Relaxed structures: MnFeCo2Ni4

In MnFeCo2Ni4, every Fe atom was replaced by Ru, Pd or Pt. Each began in the structure of MnFeCo2Ni4, and the atoms and the lattice relaxed within its symmetry.

MnPtCo2Ni4 (Pmm2), held on the lattice of MnFeCo2Ni4, spin-polarized, relaxed in PBEsol (VASP):
{"group": "Pmm2", "cell": {"a": 3.477, "b": 3.491, "c": 6.991}, "sites": [["Co", "1c", 0.5, 0, 0.7628], ["Co", "1d", 0.5, 0.5, 0.9987], ["Mn", "1a", 0, 0, 0.9979], ["Ni", "1b", 0, 0.5, 0.2398], ["Ni", "1b", 0, 0.5, 0.7594], ["Ni", "1c", 0.5, 0, 0.2388], ["Ni", "1d", 0.5, 0.5, 0.501], ["Pt", "1a", 0, 0, 0.5016]]}
